Relaxed structures: Sr3VPO8

Hydrostatic pressure was applied to Sr3VPO8. The atoms and the lattice relaxed at each pressure.

Sr3VPO8 (R3m), relaxed in HSE06 (our DFT code):
{"group": "R3m", "cell": {"a": 5.523, "c": 19.948}, "sites": [["O", "3a", 0, 0, 0.3229], ["O", "3a", 0, 0, 0.6711], ["O", "9b", 0.0008, 0.5004, 0.7682], ["O", "9b", 0.0281, 0.514, 0.2346], ["P", "3a", 0, 0, 0.5941], ["Sr", "3a", 0, 0, 0.2038], ["Sr", "3a", 0, 0, 0.7945], ["Sr", "3a", 0, 0, 0.9987], ["V", "3a", 0, 0, 0.4064]]}

Sr3VPO8 (R3m), relaxed in vdW-DF-cx (VASP):
{"group": "R3m", "cell": {"a": 5.484, "c": 20.018}, "sites": [["O", "3a", 0, 0, 0.3289], ["O", "3a", 0, 0, 0.678], ["O", "9b", 0.17, 0.34, 0.5641], ["O", "9b", 0.1783, 0.3567, 0.0996], ["P", "3a", 0, 0, 0.4065], ["Sr", "3a", 0, 0, 0.0014], ["Sr", "3a", 0, 0, 0.2048], ["Sr", "3a", 0, 0, 0.796], ["V", "3a", 0, 0, 0.5933]]}

Sr3VPO8 (R3m), relaxed in SOGGA (VASP):
{"group": "R3m", "cell": {"a": 5.465, "c": 19.912}, "sites": [["O", "3a", 0, 0, 0.3287], ["O", "3a", 0, 0, 0.6778], ["O", "9b", 0.1696, 0.3393, 0.5642], ["O", "9b", 0.1781, 0.3561, 0.0996], ["P", "3a", 0, 0, 0.4064], ["Sr", "3a", 0, 0, 0.0012], ["Sr", "3a", 0, 0, 0.205], ["Sr", "3a", 0, 0, 0.7961], ["V", "3a", 0, 0, 0.5933]]}

Sr3VPO8 (R3m), relaxed in PBE0 (our DFT code):
{"group": "R3m", "cell": {"a": 5.52, "c": 19.94}, "sites": [["O", "3a", 0, 0, 0.3289], ["O", "3a", 0, 0, 0.6772], ["O", "9b", 0.1672, 0.3343, 0.5651], ["O", "9b", 0.1806, 0.3613, 0.0988], ["P", "3a", 0, 0, 0.4059], ["Sr", "3a", 0, 0, 0.0013], ["Sr", "3a", 0, 0, 0.2054], ["Sr", "3a", 0, 0, 0.7962], ["V", "3a", 0, 0, 0.5936]]}

Sr3VPO8 (R3m), at 2.5 GPa, relaxed in HSE06 (our DFT code):
{"group": "R3m", "cell": {"a": 5.465, "c": 19.835}, "sites": [["O", "3a", 0, 0, 0.3288], ["O", "3a", 0, 0, 0.6775], ["O", "9b", 0.1681, 0.3362, 0.5648], ["O", "9b", 0.1795, 0.359, 0.0991], ["P", "3a", 0, 0, 0.4061], ["Sr", "3a", 0, 0, 0.0013], ["Sr", "3a", 0, 0, 0.2048], ["Sr", "3a", 0, 0, 0.7962], ["V", "3a", 0, 0, 0.5936]]}

Sr3VPO8 (R3m), at 2.5 GPa, relaxed in PBEsol (our DFT code):
{"group": "R3m", "cell": {"a": 5.415, "c": 19.791}, "sites": [["O", "3a", 0, 0, 0.3283], ["O", "3a", 0, 0, 0.6783], ["O", "9b", 0.1703, 0.3406, 0.5641], ["O", "9b", 0.1771, 0.3543, 0.0998], ["P", "3a", 0, 0, 0.4064], ["Sr", "3a", 0, 0, 0.0012], ["Sr", "3a", 0, 0, 0.2046], ["Sr", "3a", 0, 0, 0.7961], ["V", "3a", 0, 0, 0.5934]]}

Sr3VPO8 (R3m), at 2.5 GPa, relaxed in r2SCAN (our DFT code):
{"group": "R3m", "cell": {"a": 5.446, "c": 19.897}, "sites": [["O", "3a", 0, 0, 0.329], ["O", "3a", 0, 0, 0.6779], ["O", "9b", 0.1693, 0.3386, 0.5643], ["O", "9b", 0.1788, 0.3575, 0.0995], ["P", "3a", 0, 0, 0.4064], ["Sr", "3a", 0, 0, 0.0014], ["Sr", "3a", 0, 0, 0.2045], ["Sr", "3a", 0, 0, 0.796], ["V", "3a", 0, 0, 0.5934]]}

Sr3VPO8 (R3m), at 2.5 GPa, relaxed in vdW-DF-cx (VASP):
{"group": "R3m", "cell": {"a": 5.427, "c": 19.918}, "sites": [["O", "3a", 0, 0, 0.3288], ["O", "3a", 0, 0, 0.6784], ["O", "9b", 0.1709, 0.3419, 0.5638], ["O", "9b", 0.1772, 0.3544, 0.1], ["P", "3a", 0, 0, 0.4066], ["Sr", "3a", 0, 0, 0.0014], ["Sr", "3a", 0, 0, 0.2044], ["Sr", "3a", 0, 0, 0.796], ["V", "3a", 0, 0, 0.5933]]}

Sr3VPO8 (R3m), at 2.5 GPa, relaxed in r2SCAN+D3(BJ)-ATM (our DFT code):
{"group": "R3m", "cell": {"a": 5.427, "c": 19.859}, "sites": [["O", "3a", 0, 0, 0.322], ["O", "3a", 0, 0, 0.6711], ["O", "9b", 0.0059, 0.503, 0.7691], ["O", "9b", 0.0234, 0.5117, 0.2337], ["P", "3a", 0, 0, 0.5936], ["Sr", "3a", 0, 0, 0.2039], ["Sr", "3a", 0, 0, 0.7957], ["Sr", "3a", 0, 0, 0.9986], ["V", "3a", 0, 0, 0.4065]]}

Sr3VPO8 (R3m), at 2.5 GPa, relaxed in PBE0 (our DFT code):
{"group": "R3m", "cell": {"a": 5.461, "c": 19.829}, "sites": [["O", "3a", 0, 0, 0.3288], ["O", "3a", 0, 0, 0.6775], ["O", "9b", 0.1682, 0.3363, 0.5647], ["O", "9b", 0.1794, 0.3589, 0.0992], ["P", "3a", 0, 0, 0.4061], ["Sr", "3a", 0, 0, 0.0013], ["Sr", "3a", 0, 0, 0.2047], ["Sr", "3a", 0, 0, 0.7962], ["V", "3a", 0, 0, 0.5935]]}

Sr3VPO8 (R3m), at 5 GPa, relaxed in HSE06 (our DFT code):
{"group": "R3m", "cell": {"a": 5.413, "c": 19.741}, "sites": [["O", "3a", 0, 0, 0.3222], ["O", "3a", 0, 0, 0.6714], ["O", "9b", 0.0047, 0.5023, 0.7689], ["O", "9b", 0.0236, 0.5118, 0.2339], ["P", "3a", 0, 0, 0.5938], ["Sr", "3a", 0, 0, 0.2038], ["Sr", "3a", 0, 0, 0.7956], ["Sr", "3a", 0, 0, 0.9987], ["V", "3a", 0, 0, 0.4064]]}

Sr3VPO8 (R3m), at 5 GPa, relaxed in PBEsol (our DFT code):
{"group": "R3m", "cell": {"a": 5.364, "c": 19.708}, "sites": [["O", "3a", 0, 0, 0.3282], ["O", "3a", 0, 0, 0.6786], ["O", "9b", 0.1711, 0.3423, 0.5638], ["O", "9b", 0.1761, 0.3522, 0.1001], ["P", "3a", 0, 0, 0.4065], ["Sr", "3a", 0, 0, 0.0013], ["Sr", "3a", 0, 0, 0.2043], ["Sr", "3a", 0, 0, 0.796], ["V", "3a", 0, 0, 0.5934]]}

Sr3VPO8 (R3m), at 5 GPa, relaxed in r2SCAN (our DFT code):
{"group": "R3m", "cell": {"a": 5.397, "c": 19.808}, "sites": [["O", "3a", 0, 0, 0.3288], ["O", "3a", 0, 0, 0.6782], ["O", "9b", 0.1701, 0.3403, 0.5641], ["O", "9b", 0.1778, 0.3555, 0.0998], ["P", "3a", 0, 0, 0.4065], ["Sr", "3a", 0, 0, 0.0014], ["Sr", "3a", 0, 0, 0.2042], ["Sr", "3a", 0, 0, 0.796], ["V", "3a", 0, 0, 0.5935]]}

Sr3VPO8 (R3m), at 5 GPa, relaxed in vdW-DF-cx (VASP):
{"group": "R3m", "cell": {"a": 5.377, "c": 19.833}, "sites": [["O", "3a", 0, 0, 0.3286], ["O", "3a", 0, 0, 0.6787], ["O", "9b", 0.1718, 0.3435, 0.5635], ["O", "9b", 0.1762, 0.3524, 0.1002], ["P", "3a", 0, 0, 0.4067], ["Sr", "3a", 0, 0, 0.0014], ["Sr", "3a", 0, 0, 0.2042], ["Sr", "3a", 0, 0, 0.7959], ["V", "3a", 0, 0, 0.5934]]}

Sr3VPO8 (R3m), at 5 GPa, relaxed in r2SCAN+D3(BJ)-ATM (our DFT code):
{"group": "R3m", "cell": {"a": 5.379, "c": 19.773}, "sites": [["O", "3a", 0, 0, 0.3287], ["O", "3a", 0, 0, 0.6783], ["O", "9b", 0.1704, 0.3408, 0.564], ["O", "9b", 0.1774, 0.3548, 0.0998], ["P", "3a", 0, 0, 0.4065], ["Sr", "3a", 0, 0, 0.0014], ["Sr", "3a", 0, 0, 0.204], ["Sr", "3a", 0, 0, 0.796], ["V", "3a", 0, 0, 0.5935]]}

Sr3VPO8 (R3m), at 5 GPa, relaxed in PBE0 (our DFT code):
{"group": "R3m", "cell": {"a": 5.41, "c": 19.737}, "sites": [["O", "3a", 0, 0, 0.3286], ["O", "3a", 0, 0, 0.6779], ["O", "9b", 0.169, 0.3381, 0.5644], ["O", "9b", 0.1784, 0.3568, 0.0995], ["P", "3a", 0, 0, 0.4063], ["Sr", "3a", 0, 0, 0.0013], ["Sr", "3a", 0, 0, 0.2043], ["Sr", "3a", 0, 0, 0.7962], ["V", "3a", 0, 0, 0.5936]]}

Sr3VPO8 (R3m), at 10 GPa, relaxed in HSE06 (our DFT code):
{"group": "R3m", "cell": {"a": 5.324, "c": 19.586}, "sites": [["O", "3a", 0, 0, 0.3283], ["O", "3a", 0, 0, 0.6784], ["O", "9b", 0.1705, 0.341, 0.564], ["O", "9b", 0.1767, 0.3534, 0.0999], ["P", "3a", 0, 0, 0.4064], ["Sr", "3a", 0, 0, 0.0014], ["Sr", "3a", 0, 0, 0.2038], ["Sr", "3a", 0, 0, 0.7962], ["V", "3a", 0, 0, 0.5936]]}

Sr3VPO8 (R3m), at 10 GPa, relaxed in PBEsol (our DFT code):
{"group": "R3m", "cell": {"a": 5.277, "c": 19.567}, "sites": [["O", "3a", 0, 0, 0.3208], ["O", "3a", 0, 0, 0.6721], ["O", "9b", 0.0117, 0.5059, 0.77], ["O", "9b", 0.0154, 0.5077, 0.2328], ["P", "3a", 0, 0, 0.5933], ["Sr", "3a", 0, 0, 0.2041], ["Sr", "3a", 0, 0, 0.7961], ["Sr", "3a", 0, 0, 0.9987], ["V", "3a", 0, 0, 0.4064]]}

Sr3VPO8 (R3m), at 10 GPa, relaxed in r2SCAN (our DFT code):
{"group": "R3m", "cell": {"a": 5.312, "c": 19.659}, "sites": [["O", "3a", 0, 0, 0.3212], ["O", "3a", 0, 0, 0.6715], ["O", "9b", 0.0096, 0.5048, 0.7697], ["O", "9b", 0.0189, 0.5094, 0.2332], ["P", "3a", 0, 0, 0.5934], ["Sr", "3a", 0, 0, 0.204], ["Sr", "3a", 0, 0, 0.7962], ["Sr", "3a", 0, 0, 0.9986], ["V", "3a", 0, 0, 0.4064]]}

Sr3VPO8 (R3m), at 10 GPa, relaxed in vdW-DF-cx (VASP):
{"group": "R3m", "cell": {"a": 5.291, "c": 19.69}, "sites": [["O", "3a", 0, 0, 0.3282], ["O", "3a", 0, 0, 0.6793], ["O", "9b", 0.1731, 0.3462, 0.5631], ["O", "9b", 0.1745, 0.3491, 0.1006], ["P", "3a", 0, 0, 0.4068], ["Sr", "3a", 0, 0, 0.0015], ["Sr", "3a", 0, 0, 0.2039], ["Sr", "3a", 0, 0, 0.7958], ["V", "3a", 0, 0, 0.5935]]}

Sr3VPO8 (R3m), at 10 GPa, relaxed in SOGGA (VASP):
{"group": "R3m", "cell": {"a": 5.271, "c": 19.599}, "sites": [["O", "3a", 0, 0, 0.328], ["O", "3a", 0, 0, 0.6791], ["O", "9b", 0.1728, 0.3456, 0.5632], ["O", "9b", 0.1742, 0.3484, 0.1006], ["P", "3a", 0, 0, 0.4068], ["Sr", "3a", 0, 0, 0.0013], ["Sr", "3a", 0, 0, 0.2039], ["Sr", "3a", 0, 0, 0.7958], ["V", "3a", 0, 0, 0.5935]]}

Sr3VPO8 (R3m), at 10 GPa, relaxed in r2SCAN+D3(BJ)-ATM (our DFT code):
{"group": "R3m", "cell": {"a": 5.296, "c": 19.629}, "sites": [["O", "3a", 0, 0, 0.3211], ["O", "3a", 0, 0, 0.6716], ["O", "9b", 0.0101, 0.5051, 0.7697], ["O", "9b", 0.0182, 0.5091, 0.2331], ["P", "3a", 0, 0, 0.5934], ["Sr", "3a", 0, 0, 0.204], ["Sr", "3a", 0, 0, 0.7963], ["Sr", "3a", 0, 0, 0.9986], ["V", "3a", 0, 0, 0.4063]]}

Sr3VPO8 (R3m), at 10 GPa, relaxed in PBE0 (our DFT code):
{"group": "R3m", "cell": {"a": 5.321, "c": 19.584}, "sites": [["O", "3a", 0, 0, 0.3283], ["O", "3a", 0, 0, 0.6784], ["O", "9b", 0.1705, 0.341, 0.564], ["O", "9b", 0.1766, 0.3533, 0.1], ["P", "3a", 0, 0, 0.4064], ["Sr", "3a", 0, 0, 0.0014], ["Sr", "3a", 0, 0, 0.2038], ["Sr", "3a", 0, 0, 0.7962], ["V", "3a", 0, 0, 0.5936]]}
